Relaxed structures: SiSe

In SiSe, a fraction x of the Se atoms was replaced by S. Every composition used one cell of 8 atoms with 4 of these sites, and the atoms and the lattice relaxed.

SiSe (Cmc21), relaxed in r2SCAN+rVV10 (VASP):
{"group": "Cmc2_1", "cell": {"a": 3.506, "b": 14.038, "c": 3.965}, "sites": [["Se", "4a", 0, 0.3493, 0.4453], ["Si", "4a", 0, 0.0456, 0.0025]]}

SiSe (Cmc21), relaxed in rev-vdW-DF2 (VASP):
{"group": "Cmc2_1", "cell": {"a": 3.53, "b": 13.817, "c": 3.977}, "sites": [["Se", "4a", 0, 0.3462, 0.0648], ["Si", "4a", 0, 0.0464, 0.4874]]}

Si4Se3S (P1), relaxed in rev-vdW-DF2 (VASP):
8
Lattice="-3.4772 -0.0097 3.9678 3.4781 -0.0068 3.9686 1.7417 6.8843 -0.014" pbc="T T T"
Se 1.737 2.117 1.709
Si -0.002 0.62 2.012
Se 0.005 4.717 3.724
S 3.482 4.862 3.744
Si -1.774 6.21 3.982
Si 1.781 6.211 3.983
Se 1.739 2.122 5.728
Si 0.002 0.614 5.98

Si2SeS (P1), relaxed in rev-vdW-DF2 (VASP):
8
Lattice="-3.4182 -0.0005 3.9516 3.4329 0.0054 3.9642 1.7186 6.8597 0.0074" pbc="T T T"
S 1.714 2.011 1.747
Si 0.036 0.65 1.985
Se 0.016 4.707 3.717
S 3.439 4.843 3.792
Si -1.737 6.208 3.967
Si 1.764 6.214 3.974
Se 1.722 2.17 5.741
Si -0.024 0.655 5.944
